Relaxed structures: MgZrN2

Biaxial strain was applied to MgZrN2 in the (001) plane. Positive strain is tensile. The atoms and the rest of the lattice relaxed, so that the only stress is the imposed one.

MgZrN2 (I41/amd), relaxed in AM05 (VASP):
{"group": "I4_1/amd", "origin": 2, "cell": {"a": 4.44, "c": 9.147}, "sites": [["Mg", "4b", 0, 0.25, 0.375], ["N", "8e", 0, 0.25, 0.1155], ["Zr", "4a", 0, 0.25, 0.875]]}

MgZrN2 (I41/amd), relaxed in MS-PBEl (VASP):
{"group": "I4_1/amd", "origin": 2, "cell": {"a": 4.472, "c": 9.236}, "sites": [["Mg", "4b", 0, 0.25, 0.375], ["N", "8e", 0, 0.25, 0.1152], ["Zr", "4a", 0, 0.25, 0.875]]}

MgZrN2 (I41/amd), -1% biaxial strain in the (001) plane, relaxed in r2SCAN (VASP):
{"group": "I4_1/amd", "origin": 2, "cell": {"a": 4.412, "c": 9.285}, "sites": [["Mg", "4b", 0, 0.25, 0.375], ["N", "8e", 0, 0.25, 0.1144], ["Zr", "4a", 0, 0.25, 0.875]]}

MgZrN2 (I41/amd), -1% biaxial strain in the (001) plane, relaxed in PBEsol (Quantum ESPRESSO):
{"group": "I4_1/amd", "origin": 2, "cell": {"a": 4.397, "c": 9.235}, "sites": [["Mg", "4b", 0, 0.25, 0.375], ["N", "8e", 0, 0.25, 0.1142], ["Zr", "4a", 0, 0.25, 0.875]]}

MgZrN2 (I41/amd), -1% biaxial strain in the (001) plane, relaxed in AM05 (VASP):
{"group": "I4_1/amd", "origin": 2, "cell": {"a": 4.396, "c": 9.227}, "sites": [["Mg", "4b", 0, 0.25, 0.375], ["N", "8e", 0, 0.25, 0.1144], ["Zr", "4a", 0, 0.25, 0.875]]}

MgZrN2 (I41/amd), -1% biaxial strain in the (001) plane, relaxed in MS-PBEl (VASP):
{"group": "I4_1/amd", "origin": 2, "cell": {"a": 4.427, "c": 9.324}, "sites": [["Mg", "4b", 0, 0.25, 0.375], ["N", "8e", 0, 0.25, 0.114], ["Zr", "4a", 0, 0.25, 0.875]]}

MgZrN2 (I41/amd), -2% biaxial strain in the (001) plane, relaxed in r2SCAN (VASP):
{"group": "I4_1/amd", "origin": 2, "cell": {"a": 4.368, "c": 9.382}, "sites": [["Mg", "4b", 0, 0.25, 0.375], ["N", "8e", 0, 0.25, 0.113], ["Zr", "4a", 0, 0.25, 0.875]]}

MgZrN2 (I41/amd), -2% biaxial strain in the (001) plane, relaxed in PBEsol (Quantum ESPRESSO):
{"group": "I4_1/amd", "origin": 2, "cell": {"a": 4.352, "c": 9.324}, "sites": [["Mg", "4b", 0, 0.25, 0.375], ["N", "8e", 0, 0.25, 0.1129], ["Zr", "4a", 0, 0.25, 0.875]]}

MgZrN2 (I41/amd), -2% biaxial strain in the (001) plane, relaxed in AM05 (VASP):
{"group": "I4_1/amd", "origin": 2, "cell": {"a": 4.352, "c": 9.315}, "sites": [["Mg", "4b", 0, 0.25, 0.375], ["N", "8e", 0, 0.25, 0.1131], ["Zr", "4a", 0, 0.25, 0.875]]}

MgZrN2 (I41/amd), -2% biaxial strain in the (001) plane, relaxed in MS-PBEl (VASP):
{"group": "I4_1/amd", "origin": 2, "cell": {"a": 4.382, "c": 9.421}, "sites": [["Mg", "4b", 0, 0.25, 0.375], ["N", "8e", 0, 0.25, 0.1126], ["Zr", "4a", 0, 0.25, 0.875]]}

MgZrN2 (I41/amd), -3% biaxial strain in the (001) plane, relaxed in r2SCAN (VASP):
{"group": "I4_1/amd", "origin": 2, "cell": {"a": 4.323, "c": 9.492}, "sites": [["Mg", "4b", 0, 0.25, 0.375], ["N", "8e", 0, 0.25, 0.1113], ["Zr", "4a", 0, 0.25, 0.875]]}

MgZrN2 (I41/amd), -3% biaxial strain in the (001) plane, relaxed in PBEsol (Quantum ESPRESSO):
{"group": "I4_1/amd", "origin": 2, "cell": {"a": 4.308, "c": 9.425}, "sites": [["Mg", "4b", 0, 0.25, 0.375], ["N", "8e", 0, 0.25, 0.1113], ["Zr", "4a", 0, 0.25, 0.875]]}

MgZrN2 (I41/amd), -3% biaxial strain in the (001) plane, relaxed in AM05 (VASP):
{"group": "I4_1/amd", "origin": 2, "cell": {"a": 4.307, "c": 9.415}, "sites": [["Mg", "4b", 0, 0.25, 0.375], ["N", "8e", 0, 0.25, 0.1115], ["Zr", "4a", 0, 0.25, 0.875]]}

MgZrN2 (I41/amd), -3% biaxial strain in the (001) plane, relaxed in MS-PBEl (VASP):
{"group": "I4_1/amd", "origin": 2, "cell": {"a": 4.338, "c": 9.532}, "sites": [["Mg", "4b", 0, 0.25, 0.375], ["N", "8e", 0, 0.25, 0.1109], ["Zr", "4a", 0, 0.25, 0.875]]}

MgZrN2 (I41/amd), -3% biaxial strain in the (001) plane, other dimensions held, relaxed in r2SCAN (VASP):
{"group": "I4_1/amd", "origin": 2, "cell": {"a": 4.323, "c": 9.199}, "sites": [["Mg", "4b", 0, 0.25, 0.375], ["N", "8e", 0, 0.25, 0.1153], ["Zr", "4a", 0, 0.25, 0.875]]}

MgZrN2 (I41/amd), -3% biaxial strain in the (001) plane, other dimensions held, relaxed in PBEsol (Quantum ESPRESSO):
{"group": "I4_1/amd", "origin": 2, "cell": {"a": 4.308, "c": 9.154}, "sites": [["Mg", "4b", 0, 0.25, 0.375], ["N", "8e", 0, 0.25, 0.115], ["Zr", "4a", 0, 0.25, 0.875]]}

MgZrN2 (I41/amd), -3% biaxial strain in the (001) plane, other dimensions held, relaxed in AM05 (VASP):
{"group": "I4_1/amd", "origin": 2, "cell": {"a": 4.307, "c": 9.147}, "sites": [["Mg", "4b", 0, 0.25, 0.375], ["N", "8e", 0, 0.25, 0.1151], ["Zr", "4a", 0, 0.25, 0.875]]}

MgZrN2 (I41/amd), -3% biaxial strain in the (001) plane, other dimensions held, relaxed in MS-PBEl (VASP):
{"group": "I4_1/amd", "origin": 2, "cell": {"a": 4.338, "c": 9.235}, "sites": [["Mg", "4b", 0, 0.25, 0.375], ["N", "8e", 0, 0.25, 0.1148], ["Zr", "4a", 0, 0.25, 0.875]]}
